Crystal record: Ca2AlGaNb2O10 (C2)

This crystal was modelled from CaAlTaO5 (C2/c) by replacing 50% of the Al by Ga in an ordered pattern, then replacing Ta by Nb.

Method
We optimised the atoms and lattice with plane-wave r2SCAN in our DFT code, keeping the symmetry. We then ran the hybrid HSE06 (our DFT code) on the result. For comparison we relaxed it with PBEsol (our DFT code).

Computing times, on virtual CPUs of a shared AMD EPYC server
Method | k-points | One run
r2SCAN (our DFT code) | 5×5×4 | 2.4 min on 1 CPU
PBEsol (our DFT code) | 5×5×4 | 88 s on 1 CPU
r2SCAN+D3(BJ) (our DFT code) | 5×5×4 | 78 s on 1 CPU
HSE06 (our DFT code) | 3×3×2 | 69 s on 1 CPU
HSE06+BSE (VASP) | 5×5×4 | not given
One run is the wall time to compute the 16-atom cell from scratch, at fixed geometry with those k-points, plus any analysis of its bands, orbitals and charges, which differs between methods. The time of a method with +BSE in its name includes its semilocal bands and screening, but not the run whose gap it borrows.

Structure
The crystal is monoclinic, C2 (No. 5), with a = 6.733 Å, b = 9.007 Å, c = 7.394 Å, β = 114.3°. Its sites are O 2b (0, 0.072, 1/2), 2a (0, 0.926, 0), 4c (0.102, 0.205, 0.862), 4c (0.109, 0.798, 0.356), 4c (0.192, 0.442, 0.161), 4c (0.308, 0.053, 0.329); Ga 2b (0, 0.685, 1/2); Al 2a (0, 0.317, 0); Ca 2b (0, 0.332, 1/2), 2a (0, 0.669, 0); Nb 4c (0.001, 0.001, 0.752). Ca has 7 O at 2.31 to 2.73 Å; Nb has 6 O at 1.96 to 2.02 Å; Al has 4 O at 1.75 to 1.77 Å.

Stability
At 0 K, r2SCAN finds it unstable, with imaginary vibration at the zone centre (down to 62i cm⁻¹).

Properties
Property | r2SCAN | HSE06 | PBEsol
Band gap (eV) | 3.63 | 4.66 | 3.17
Formation energy (eV/atom) | −3.021 | n/a | −2.822
Volume per atom (Å³) | 12.77 | n/a | 12.69
Harmonic-mean electron mass (m_e) | 1.060 | n/a | 0.994
Harmonic-mean hole mass (m_e) | 2.48 | n/a | 2.37
Long-wavelength refractive index | 2.02 | n/a | 2.11

In r2SCAN the gap is nearly direct; the valence edge is mainly O p; the conduction edge is mainly Nb d. Excitons were added by the Bethe-Salpeter equation (HSE06+BSE, in VASP), on PBEsol bands moved rigidly to the gap of HSE06. In tests, such excitons' binding energies lay up to 35% above those of published calculations. The ions are held still. In a polar crystal their screening weakens the real binding, at times severalfold if it is well under 1 eV. The equation's k-mesh and limited bands can put its refractive index 5% off, or 10% near the absorption edge. HSE06's gap is often 1 to 3 eV too narrow in a wide-gap crystal, and about 1 eV in a thin film, which puts the excitons too low by as much, and an index up to 15% too high. In HSE06+BSE, the lowest direct exciton's binding energy is 0.79 eV and the mean refractive index at 589 nm is 2.15. The binding energy counts from the smallest direct gap, and that exciton is dark or weak.